Computed properties of InGaAl4P6 (P3m1)

This crystal was built from GaAl2P3 (P3m1; itself made from AlP by substitution) by replacing 50% of the Ga by In in an ordered pattern. Its cell repeats the parent's along one axis only, so it is a superlattice, whose gap and energy can be far from those of a well-mixed alloy.

Method
The geometry is from PBEsol (VASP, 450 eV cutoff) under symmetry constraints. Single-point runs followed with G0W0@PBE (VASP). Values from the machine-learned potential PET-OMat-S+D3(BJ) follow a separate relaxation.

Computing times, on virtual CPUs of a shared server
Method | k-points | One run
PBEsol (VASP) | 7×7×1 | not given
r2SCAN (GPAW) | 7×7×1 | 3.4 min on 2 CPUs
HSE06@PBE (GPAW) | 4×4×1 | 52 s on 2 CPUs
G0W0@PBE (VASP) | 3×3×1 | not given
PET-OMat-S+D3(BJ) | n/a | under 1 s on 1 CPU
One run is the wall time to compute the 12-atom cell from scratch, at fixed geometry with those k-points, plus any analysis of its bands, orbitals and charges, which differs between methods.

The G0W0@PBE k-mesh misses a band edge, which was reached by a step of 0.52 eV along the PBEsol bands. The formation energy's elemental references include orthorhombic P.

Properties
Method | Band gap (eV) | Formation energy (eV/atom) | Volume per atom (Å³) | Mean static permittivity
PBEsol | 1.05 | −0.467 | 21.17 | 11.4
G0W0@PBE | 1.82 | n/a | n/a | n/a
PET-OMat-S+D3(BJ) | n/a | −0.469 | 21.05 | n/a

In PBEsol the gap is indirect; the valence edge is mainly P p; the conduction edge is mainly P s and Al p.

Stability
At 0 K, PBEsol finds no imaginary vibration at the zone centre.

Structure
The crystal is trigonal (P3m1). Its primitive cell in fractional coordinates:
a, b, c = 3.911, 3.911, 19.179 Å; α, β, γ = 90°, 90°, 120°
Al 0.6667 0.3333 0.1732
Al 0.6667 0.3333 0.6629
Al 0.3333 0.6667 0.3368
Al 0.3333 0.6667 0.8264
P 0 0 0.1336
P 0 0 0.6231
P 0.6667 0.3333 0.2969
P 0.6667 0.3333 0.7866
P 0.3333 0.6667 0.4601
P 0.3333 0.6667 0.949
In 0 0 0.0013
Ga 0 0 0.5